Tetragonal Co3NiAg2Al6 from first principles

This crystal was modelled from Co2AgAl3 (P4/mmm) by replacing 25% of the Co by Ni in an ordered pattern.

r2SCAN: meta-GGA DFT, gave the structure
HISS: hybrid DFT, relaxed for itself
PBEsol: plane-wave DFT, relaxed for itself

Computing times, on virtual CPUs of a shared AMD EPYC server
Method | k-points | One run
r2SCAN | 8×8×8 | 2.3 min on 2 CPUs
PBEsol | 8×8×8 | 2.6 min on 1 CPU
HISS | 8×8×8 | 6.3 min on 16 CPUs
One run is the wall time to compute the 12-atom cell from scratch, at fixed geometry with those k-points, plus any analysis of its bands, orbitals and charges, which differs between methods.

r2SCAN tends to overstate a metal's moments. HISS tends to make a metal's bands too wide and its moments too large, so a GGA is often nearer to measurement. HISS is a doubly range-separated hybrid on PBE, with exact exchange only at middle range. The spins were started parallel, and another order may lie lower.

The crystal is tetragonal (I4mm). Its primitive cell in POSCAR format:
Co3NiAg2Al6
1.0
-2.8613 2.8613 0
-2.8613 -2.8613 0
2.8613 0 9.6016
Al Ni Co Ag
6 1 3 2
Direct
0.252 0.752 0.504
0.752 0.252 0.504
0.1024 0.6024 0.2048
0.6024 0.1024 0.2048
0.3958 0.8958 0.7916
0.8958 0.3958 0.7916
0.1759 0.1759 0.3518
0.6741 0.6741 0.3481
0.326 0.326 0.652
0.8258 0.8258 0.6517
0.9964 0.9964 0.9929
0.5014 0.5014 0.0028

At 0 K, PBEsol finds no imaginary vibration at the zone centre. Its r2SCAN energy of mixing from Co2AgAl3 and Ni2AgAl3 in the P4/mmm structure is −18 meV/atom.

Property | r2SCAN | HISS | PBEsol
Formation energy (eV/atom) | −0.402 | n/a | −0.443
Spin moment per atom (μB) | 0.20 | 0.33 | 0.07
Volume per atom (Å³) | 13.10 | n/a | 12.89
Bulk modulus (GPa) | 141 | n/a | 148

It has no band gap in r2SCAN, and the states at the Fermi level are mainly Co d and Al p. It has none in HISS either. The force field EAM has no result, as it relaxes the crystal to another structure.